Relaxed structures: In3GaSe3S

Biaxial strain was applied to In3GaSe3S in the (0001) plane. Positive strain is tensile. Indices refer to the conventional cell of the ordered crystal (P3m1). The atoms and the rest of the lattice relaxed, so that the only stress is the imposed one.

In3GaSe3S (P3m1), -1.6% biaxial strain in the (0001) plane, relaxed in PBE+D3(BJ) (VASP):
{"group": "P3m1", "cell": {"a": 3.863, "c": 16.478}, "sites": [["Ga", "1a", 0, 0, 0.5797], ["In", "1a", 0, 0, 0.4202], ["In", "1b", "1/3", "2/3", 0.0854], ["In", "1b", "1/3", "2/3", 0.9166], ["S", "1b", "1/3", "2/3", 0.3477], ["Se", "1b", "1/3", "2/3", 0.6489], ["Se", "1c", "2/3", "1/3", 0.169], ["Se", "1c", "2/3", "1/3", 0.8324]]}

In3GaSe3S (P3m1), -0.8% biaxial strain in the (0001) plane, relaxed in PBE+D3(BJ) (VASP):
{"group": "P3m1", "cell": {"a": 3.895, "c": 16.391}, "sites": [["Ga", "1a", 0, 0, 0.5801], ["In", "1a", 0, 0, 0.4197], ["In", "1b", "1/3", "2/3", 0.0859], ["In", "1b", "1/3", "2/3", 0.9161], ["S", "1b", "1/3", "2/3", 0.3479], ["Se", "1b", "1/3", "2/3", 0.6489], ["Se", "1c", "2/3", "1/3", 0.1689], ["Se", "1c", "2/3", "1/3", 0.8325]]}

In3GaSe3S (P3m1), +0.8% biaxial strain in the (0001) plane, relaxed in PBE+D3(BJ) (VASP):
{"group": "P3m1", "cell": {"a": 3.958, "c": 16.211}, "sites": [["Ga", "1a", 0, 0, 0.5808], ["In", "1a", 0, 0, 0.4185], ["In", "1b", "1/3", "2/3", 0.0871], ["In", "1b", "1/3", "2/3", 0.9151], ["S", "1b", "1/3", "2/3", 0.3483], ["Se", "1b", "1/3", "2/3", 0.6487], ["Se", "1c", "2/3", "1/3", 0.1688], ["Se", "1c", "2/3", "1/3", 0.8328]]}

In3GaSe3S (P3m1), +1.6% biaxial strain in the (0001) plane, relaxed in PBE+D3(BJ) (VASP):
{"group": "P3m1", "cell": {"a": 3.989, "c": 16.115}, "sites": [["Ga", "1a", 0, 0, 0.5812], ["In", "1a", 0, 0, 0.4177], ["In", "1b", "1/3", "2/3", 0.0877], ["In", "1b", "1/3", "2/3", 0.9146], ["S", "1b", "1/3", "2/3", 0.3484], ["Se", "1b", "1/3", "2/3", 0.6485], ["Se", "1c", "2/3", "1/3", 0.1689], ["Se", "1c", "2/3", "1/3", 0.8329]]}

In3GaSe3S (P3m1), +1.6% biaxial strain in the (0001) plane, relaxed in LDA (CP2K):
{"group": "P3m1", "cell": {"a": 3.937, "c": 15.863}, "sites": [["Ga", "1a", 0, 0, 0.5812], ["In", "1a", 0, 0, 0.4176], ["In", "1b", "1/3", "2/3", 0.088], ["In", "1b", "1/3", "2/3", 0.9148], ["S", "1b", "1/3", "2/3", 0.3473], ["Se", "1b", "1/3", "2/3", 0.6488], ["Se", "1c", "2/3", "1/3", 0.1695], ["Se", "1c", "2/3", "1/3", 0.8327]]}

In3GaSe3S (P3m1), +1.6% biaxial strain in the (0001) plane, other dimensions held, relaxed in PBE+D3(BJ) (VASP):
{"group": "P3m1", "cell": {"a": 3.989, "c": 16.29}, "sites": [["Ga", "1a", 0, 0, 0.5807], ["In", "1a", 0, 0, 0.4187], ["In", "1b", "1/3", "2/3", 0.0867], ["In", "1b", "1/3", "2/3", 0.9151], ["S", "1b", "1/3", "2/3", 0.3499], ["Se", "1b", "1/3", "2/3", 0.6476], ["Se", "1c", "2/3", "1/3", 0.1672], ["Se", "1c", "2/3", "1/3", 0.8341]]}
